Relaxed structures: Ga5AlN6

One point defect at a time was put into Ga5AlN6: Ga vacancy (site 2 of 5); Ga vacancy (site 4 of 5). The perfect cell has 36 atoms. Its lattice was held, and the atoms relaxed.

A neutral Ga vacancy (site 2 of 5) in Ga5AlN6 (Cm), 36-atom cell, spin-polarized, relaxed in PBEsol (VASP):
35
Lattice="-1.9749 0 7.2651 -5.8407 -4.7547 -0.0016 5.8407 -4.7547 0.0016" pbc="T T T"
Ga 3.124 -6.327 0.39
Ga -2.701 -4.755 0.366
Ga 3.124 -3.183 0.39
Ga 0.417 -7.916 0.782
Ga 0.417 -1.594 0.782
N -4.427 -4.755 1.31
N 1.497 -6.472 1.368
N 1.497 -3.038 1.368
N -1.281 -7.933 1.709
N -1.281 -1.577 1.709
N -1.451 -4.755 1.808
Ga -1.391 -6.36 2.835
Ga 4.438 -4.755 2.832
Ga -1.391 -3.149 2.835
Ga 1.7 -6.318 3.246
Ga -4.116 -4.755 3.228
Ga 1.7 -3.191 3.246
N -3.134 -6.35 3.741
N 2.715 -4.755 3.742
N -3.134 -3.16 3.741
N 0.003 -6.343 4.196
N -5.836 -4.755 4.185
N 0.003 -3.166 4.196
Al -0.112 -7.926 5.237
Al -0.112 -4.755 5.244
Al -0.112 -1.583 5.237
Ga 3.026 -4.755 5.65
Ga -2.819 -6.347 5.674
Ga -2.819 -3.162 5.674
N -1.833 -4.755 5.97
N -1.797 -7.93 6.128
N -1.797 -1.579 6.128
N -4.568 -6.347 6.526
N 1.277 -4.755 6.531
N -4.568 -3.162 6.526

A neutral Ga vacancy (site 4 of 5) in Ga5AlN6 (Cm), 36-atom cell, spin-polarized, relaxed in PBEsol (VASP):
35
Lattice="-1.9749 0 7.2651 -5.8407 -4.7547 -0.0016 5.8407 -4.7547 0.0016" pbc="T T T"
Ga 3.127 -6.321 0.393
Ga -2.698 -4.755 0.388
Ga 3.127 -3.188 0.393
Ga 0.443 -7.933 0.797
Ga 0.43 -4.755 0.797
Ga 0.443 -1.577 0.797
N 1.423 -6.337 1.314
N -4.416 -4.755 1.318
N 1.423 -3.172 1.314
N -1.27 -7.776 1.61
N -1.27 -1.734 1.61
N -1.283 -4.755 1.718
Ga -1.414 -6.347 2.853
Ga -1.414 -3.162 2.853
Ga 1.715 -6.36 3.221
Ga -4.149 -4.755 3.234
Ga 1.715 -3.149 3.221
N -3.132 -6.335 3.736
N -3.132 -3.174 3.736
N 2.529 -4.755 3.831
N -0.007 -6.339 4.189
N -0.007 -3.17 4.189
N -5.713 -4.755 4.319
Al -0.13 -7.91 5.238
Al -0.103 -4.755 5.231
Al -0.13 -1.599 5.238
Ga -2.825 -6.338 5.652
Ga 3.056 -4.755 5.657
Ga -2.825 -3.172 5.652
N -1.798 -7.917 6.134
N -1.795 -4.755 6.132
N -1.798 -1.592 6.134
N -4.569 -6.341 6.532
N 1.278 -4.755 6.53
N -4.569 -3.168 6.532
